Relaxed structures: Li2UMo2O10

The amount of F in Li2UMo2O10 was varied, by putting it in place of one O atom (site 4 of 5) in cells of 30 and 15 atoms. In each cell the atoms and the lattice relaxed.

Li2UMo2O10 (P-1), relaxed in PBEsol:
{"group": "P-1", "cell": {"a": 5.47, "b": 5.85, "c": 8.207, "alpha": 108.07, "beta": 99.79, "gamma": 105.47}, "sites": [["Li", "2i", 0.4756, 0.2152, 0.4269], ["Mo", "2i", 0.0786, 0.3507, 0.6965], ["O", "2i", 0.035, 0.6351, 0.8289], ["O", "2i", 0.1997, 0.2086, 0.843], ["O", "2i", 0.2255, 0.8636, 0.45], ["O", "2i", 0.2975, 0.427, 0.5738], ["O", "2i", 0.3087, 0.0735, 0.1613], ["U", "1a", 0, 0, 0]]}

F substituting for O (site 4 of 5) in Li2UMo2O10 (P-1), 5% F, spin-polarized, relaxed in PBEsol:
30
Lattice="4.431 5.9242 -0.0584 2.7056 -2.2438 -7.1661 -6.6206 5.2302 -0.2826" pbc="T T T"
U 1.559 3.262 -7.317
O -0.595 7.291 -6.33
O 0.443 1.66 -6.23
O -2.524 2.802 -6.233
O 2.943 3.031 -6.154
O 0.8 4.879 -5.859
O 1.776 -0.761 -5.806
Mo -0.195 6.1 -5.075
Mo 0.832 0.465 -4.94
Li -1.83 3.217 -4.501
O -1.578 5.219 -4.455
Li 3.513 3.533 -4.367
O 3.894 5.481 -4.378
O 0.832 6.824 -3.763
O 1.94 1.042 -3.674
O -0.387 2.218 -3.7
O -1.613 7.879 -3.686
F -3.284 3.498 -3.198
Li -3.073 5.542 -3.173
O 2.068 3.748 -3.081
Li 2.448 5.744 -3.088
Mo -0.318 8.302 -2.605
Mo 0.729 2.805 -2.442
O -1.014 9.7 -1.727
O -0.241 4.037 -1.601
O -2.527 5.745 -1.318
O 3.148 6.042 -1.312
O -0.108 7.169 -1.249
O 1.125 1.639 -1.134
U -6.548 5.199 -0.321

F substituting for O (site 4 of 5) in Li2UMo2O10 (P-1), 5% F, spin-polarized, relaxed in HSE06:
30
Lattice="4.4049 6.0746 -0.009 2.765 -2.417 -7.177 -6.6877 5.4409 -0.193" pbc="T T T"
U 1.582 3.347 -7.19
O 0.551 1.594 -6.199
O -2.527 2.911 -6.209
O -0.541 7.392 -6.245
O 1.72 -1.024 -6.027
O 2.911 3.162 -6.025
O 0.692 4.924 -5.729
Mo 0.897 0.231 -5.102
Mo -0.241 6.202 -4.987
Li -1.899 3.396 -4.415
O -1.675 5.426 -4.384
O 3.86 5.606 -4.417
Li 3.53 3.647 -4.231
O 1.97 0.737 -3.846
O 0.732 6.898 -3.657
O -1.641 8.245 -3.568
O -0.459 2.503 -3.505
F -3.305 3.602 -3.113
Li -3.172 5.581 -3.07
Li 2.422 5.84 -3.111
O 2.03 3.808 -3.028
Mo -0.362 8.52 -2.459
Mo 0.658 3.025 -2.291
O -1.037 9.945 -1.49
O -0.179 4.269 -1.36
O 3.263 6.009 -1.358
O 1.082 1.703 -1.182
O -2.509 5.932 -1.196
O -0.133 7.404 -1.063
U -6.533 5.327 -0.321

F substituting for O (site 4 of 5) in Li2UMo2O10 (P-1), 10% F, spin-polarized, relaxed in PBEsol:
15
Lattice="5.5694 0.4048 0.1093 -1.0577 5.5706 -0.2097 -1.6535 -3.4086 7.3031" pbc="T T T"
O 3.366 4.235 1.023
O 1.366 -0.307 1.197
O 4.7 1.839 1.599
Mo 3.716 3.097 2.342
Li 2.042 0.244 2.889
O 2.321 2.208 2.936
O -0.778 3.406 3.521
O 3.458 -0.721 3.806
F 0.599 0.477 4.189
Li 0.855 2.511 4.209
Mo -0.857 -0.665 4.843
O -1.618 0.767 5.627
O 1.484 2.698 6.01
O -0.659 -1.724 6.246
U 2.872 2.471 7.184

F substituting for O (site 4 of 5) in Li2UMo2O10 (P-1), 10% F, spin-polarized, relaxed in HSE06:
15
Lattice="5.5496 0.3978 0.1208 -1.0694 5.6757 -0.1951 -1.6248 -3.4461 7.2704" pbc="T T T"
O 3.428 4.29 1.034
O 1.388 -0.23 1.176
O 4.636 1.816 1.579
Mo 3.699 3.098 2.299
Li 2.021 0.338 2.921
O 2.249 2.325 2.875
O -0.857 3.382 3.507
O 3.423 -0.597 3.835
F 0.567 0.518 4.156
Li 0.789 2.495 4.205
Mo -0.855 -0.68 4.843
O -1.592 0.767 5.739
O 1.597 2.697 5.985
O -0.594 -1.727 6.263
U -2.604 2.13 7.029
